CuGaS2 (P-4m2)

CuGaS2 was derived from CuAlS2 (P-4m2) by replacing Al by Ga.

r2SCAN: meta-GGA DFT (VASP), gave the structure
G0W0@HSE06: many-body GW (VASP), at the r2SCAN geometry
PBEsol: plane-wave DFT (GPAW), relaxed for itself

Computing times, on virtual CPUs of a shared AMD EPYC server
Method | k-points | One run
r2SCAN (VASP) | 10×10×7 | not given
r2SCAN (GPAW) | 10×10×7 | 2.1 min on 6 CPUs
PBEsol (GPAW) | 10×10×7 | 99 s on 2 CPUs
r2SCAN+SOC (VASP) | 10×10×7 | not given
r2SCAN+rVV10 (VASP) | 10×10×7 | not given
MS0 (VASP) | 10×10×7 | not given
HSE06 (VASP) | 10×10×6 | not given
DD-RSH-CAM (VASP) | 5×5×4 | not given
G0W0@HSE06 (VASP) | 5×5×4 | not given
RPA@r2SCAN (VASP) | n/a | not given
One run is the wall time to compute the 4-atom cell from scratch, at fixed geometry with those k-points, plus any analysis of its bands, orbitals and charges, which differs between methods. HSE06 (VASP) takes its exact exchange from every second k-point along each axis. One run of DD-RSH-CAM (VASP) leaves out the run for its permittivity. The RPA's time for a cell covers about twenty starts of its program, on the primitive cell and several k-meshes, which count as one run.

The G0W0@HSE06 gap is rough, as its basis and k-mesh aren't fully converged. The formation energy's elemental references include the S8 molecule.

Property | r2SCAN | G0W0@HSE06 | PBEsol
Band gap (eV) | 0.90 | 1.75 | 0.43
Formation energy (eV/atom) | −0.711 | n/a | −0.608
Volume per atom (Å³) | 18.56 | n/a | 18.57
Bulk modulus (GPa) | n/a | n/a | 89
Harmonic-mean electron mass (m_e) | 0.171 | n/a | 0.104
Harmonic-mean hole mass (m_e) | 0.43 | n/a | 0.26

In r2SCAN the gap is direct; the valence edge is mainly Cu d and S p; the conduction edge is mainly Ga s and S s. evGW@r2SCAN in the program VASP has no result, as its cycles of GW didn't settle.

A sample of this composition has been made, with a cell that fits I-42d (Romero et al., 2011).

At 0 K, PBEsol finds no imaginary vibration at the zone centre. The RPA's numerical error is about 5 meV per atom in a crystal with a clear gap and 15 in one without, or at times three times that, so it doesn't resolve smaller differences. In RPA@r2SCAN (VASP), at the r2SCAN geometry, this crystal's formation energy from the elements is −0.804 eV/atom.

The crystal is tetragonal (P-4m2). Its primitive cell in JSON:
{"lattice_angstrom": [[3.7168, 0.0, 0.0], [0.0, 3.7168, 0.0], [0.0, 0.0, 5.3735]], "species": ["Ga", "S", "S", "Cu"], "fractional": [[0.5, 0.5, 0.5], [0.0, 0.5, 0.2467], [0.5, 0.0, 0.7533], [0.0, 0.0, 0.0]]}

Ga has 4 S at 2.30 Å; Cu has 4 S at 2.28 Å.